TaNbS4 (P-6m2)

TaNbS4 was built from TaMoS4 (P-6m2; itself made from MoS2 by substitution) by replacing Mo by Nb.

We optimised the atoms and lattice with plane-wave PBE+D3(BJ) in VASP, keeping the symmetry.

Computing times, on virtual CPUs of a shared Intel Xeon (Granite Rapids) server
Method | k-points | One run
PBE+D3(BJ) (VASP) | 14×14×3 | 90 s on 1 CPU
One run is the wall time to compute the 6-atom cell from scratch, at fixed geometry with those k-points, plus any analysis of its bands, orbitals and charges, which differs between methods.

The density of states is a broadened average over interpolated bands, and can be 20% or more from the value at the Fermi level itself. The formation energy's elemental references include the S8 molecule.

Property | PBE+D3(BJ)
Formation energy (eV/atom) | −1.162
Volume per atom (Å³) | 18.83
Density of states at E_F (states/eV per atom) | 0.81

It has no band gap in PBE+D3(BJ), and the states at the Fermi level are mainly Nb d, Ta d and S p.

The crystal is hexagonal (P-6m2). Its primitive cell in JSON:
{"lattice_angstrom": [[3.3012, 0.0, 0.0], [-1.6506, 2.8589, 0.0], [0.0, 0.0, 11.9694]], "species": ["S", "S", "S", "S", "Nb", "Ta"], "fractional": [[0.6667, 0.3333, 0.3691], [0.3333, 0.6667, 0.1307], [0.6667, 0.3333, 0.6309], [0.3333, 0.6667, 0.8693], [0.6667, 0.3333, 0.0], [0.3333, 0.6667, 0.5]]}